La2SnS4 (I-42d)

This crystal was derived from La2PbS4 (I-42d) by replacing Pb by Sn.

Structure relaxed by PBE in the program VASP. Also run on that structure: the hybrid HSE06@PBE (GPAW). Relaxed separately: the machine-learned potential PET-OMat-S.

Computing times, on virtual CPUs of a shared server
Method | k-points | One run
PBE (VASP) | 4×4×4 | not given
HSE06@PBE (GPAW) | 2×2×2 | 3.7 min on 4 CPUs
PET-OMat-S | n/a | under 1 s on 1 CPU
One run is the wall time to compute the 14-atom cell from scratch, at fixed geometry with those k-points, plus any analysis of its bands, orbitals and charges, which differs between methods.

The HSE06@PBE k-mesh misses a band edge, which was reached by a step of 0.33 eV along the PBE bands. The formation energy's elemental references include the S8 molecule. In PBE, the conduction edge lies off the points of symmetry and was only roughly located, which at times puts the electron mass 10% or more off. In PBE, the valence edge lies off the points of symmetry and was only roughly located, which at times puts the hole mass 10% or more off.

Property | Method and value
Band gap (eV) | PBE gives 1.70, HSE06@PBE gives 2.78
Formation energy (eV/atom) | PBE gives −1.659, PET-OMat-S gives −1.667
Volume per atom (Å³) | PBE gives 24.05, PET-OMat-S gives 24.08
Harmonic-mean electron mass (m_e) | PBE gives 0.489
Harmonic-mean hole mass (m_e) | PBE gives 0.73

In PBE the gap is indirect; the valence edge is mainly S p and Sn s; the conduction edge is mainly Sn p and La d.

At 0 K, PET-OMat-S finds a vibration that is very soft or unstable.

data_La2SnS4
_symmetry_space_group_name_H-M 'I-42d'
_symmetry_Int_Tables_number 122
_cell_length_a 8.778
_cell_length_b 8.778
_cell_length_c 8.741
_cell_angle_alpha 90
_cell_angle_beta 90
_cell_angle_gamma 90
loop_
_atom_site_label
_atom_site_fract_x
_atom_site_fract_y
_atom_site_fract_z
S1 0.1752 0.5739 0.0565
La1 0.1366 0.25 0.125
Sn1 0 0 0.5

La has 8 S at 2.91 to 3.20 Å; Sn has 8 S at 2.96 to 3.16 Å.